Relaxed structures: Pb5CdS6

In Pb5CdS6, every Cd atom was replaced by Zn or Hg. Each began in the structure of Pb5CdS6, and the atoms and the lattice relaxed within its symmetry.

Pb5CdS6 (P-3m1), relaxed in PBEsol:
{"group": "P-3m1", "cell": {"a": 4.115, "c": 20.138}, "sites": [["Cd", "1a", 0, 0, 0], ["Pb", "1b", 0, 0, 0.5], ["Pb", "2d", "1/3", "2/3", 0.1567], ["Pb", "2d", "1/3", "2/3", 0.6718], ["S", "2c", 0, 0, 0.2423], ["S", "2d", "1/3", "2/3", 0.4141], ["S", "2d", "1/3", "2/3", 0.9303]]}

Pb5ZnS6 (P-3m1), unstable to distortion according to a learned potential, relaxed in PBEsol:
{"group": "P-3m1", "cell": {"a": 4.058, "c": 20.081}, "sites": [["Pb", "1b", 0, 0, 0.5], ["Pb", "2d", "1/3", "2/3", 0.1508], ["Pb", "2d", "1/3", "2/3", 0.6748], ["S", "2c", 0, 0, 0.2378], ["S", "2d", "1/3", "2/3", 0.4126], ["S", "2d", "1/3", "2/3", 0.9382], ["Zn", "1a", 0, 0, 0]]}

Pb5ZnS6 (P-3m1), unstable to distortion according to a learned potential, relaxed in r2SCAN:
{"group": "P-3m1", "cell": {"a": 4.104, "c": 20.344}, "sites": [["Pb", "1b", 0, 0, 0.5], ["Pb", "2d", "1/3", "2/3", 0.1513], ["Pb", "2d", "1/3", "2/3", 0.6745], ["S", "2c", 0, 0, 0.2383], ["S", "2d", "1/3", "2/3", 0.4128], ["S", "2d", "1/3", "2/3", 0.9373], ["Zn", "1a", 0, 0, 0]]}

Pb5HgS6 (P-3m1), unstable to distortion according to a learned potential, relaxed in PBEsol:
{"group": "P-3m1", "cell": {"a": 4.134, "c": 20.041}, "sites": [["Hg", "1a", 0, 0, 0], ["Pb", "1b", 0, 0, 0.5], ["Pb", "2d", "1/3", "2/3", 0.1566], ["Pb", "2d", "1/3", "2/3", 0.6719], ["S", "2c", 0, 0, 0.2425], ["S", "2d", "1/3", "2/3", 0.4142], ["S", "2d", "1/3", "2/3", 0.9285]]}

Pb5HgS6 (P-3m1), unstable to distortion according to a learned potential, relaxed in r2SCAN:
{"group": "P-3m1", "cell": {"a": 4.18, "c": 20.309}, "sites": [["Hg", "1a", 0, 0, 0], ["Pb", "1b", 0, 0, 0.5], ["Pb", "2d", "1/3", "2/3", 0.1569], ["Pb", "2d", "1/3", "2/3", 0.6717], ["S", "2c", 0, 0, 0.2427], ["S", "2d", "1/3", "2/3", 0.4142], ["S", "2d", "1/3", "2/3", 0.9278]]}

Pb5ZnS6 (P-3m1), held on the lattice of Pb5CdS6, relaxed in HSE06:
{"group": "P-3m1", "cell": {"a": 4.159, "c": 20.377}, "sites": [["Pb", "1b", 0, 0, 0.5], ["Pb", "2d", "1/3", "2/3", 0.1518], ["Pb", "2d", "1/3", "2/3", 0.6743], ["S", "2c", 0, 0, 0.2386], ["S", "2d", "1/3", "2/3", 0.4129], ["S", "2d", "1/3", "2/3", 0.9366], ["Zn", "1a", 0, 0, 0]]}

Pb5ZnS6 (P-3m1), held on the lattice of Pb5CdS6, relaxed in PBEsol:
{"group": "P-3m1", "cell": {"a": 4.115, "c": 20.138}, "sites": [["Pb", "1b", 0, 0, 0.5], ["Pb", "2d", "1/3", "2/3", 0.151], ["Pb", "2d", "1/3", "2/3", 0.6747], ["S", "2c", 0, 0, 0.238], ["S", "2d", "1/3", "2/3", 0.4127], ["S", "2d", "1/3", "2/3", 0.9378], ["Zn", "1a", 0, 0, 0]]}

Pb5ZnS6 (P-3m1), held on the lattice of Pb5CdS6, relaxed in r2SCAN:
{"group": "P-3m1", "cell": {"a": 4.16, "c": 20.416}, "sites": [["Pb", "1b", 0, 0, 0.5], ["Pb", "2d", "1/3", "2/3", 0.1515], ["Pb", "2d", "1/3", "2/3", 0.6744], ["S", "2c", 0, 0, 0.2384], ["S", "2d", "1/3", "2/3", 0.4128], ["S", "2d", "1/3", "2/3", 0.937], ["Zn", "1a", 0, 0, 0]]}
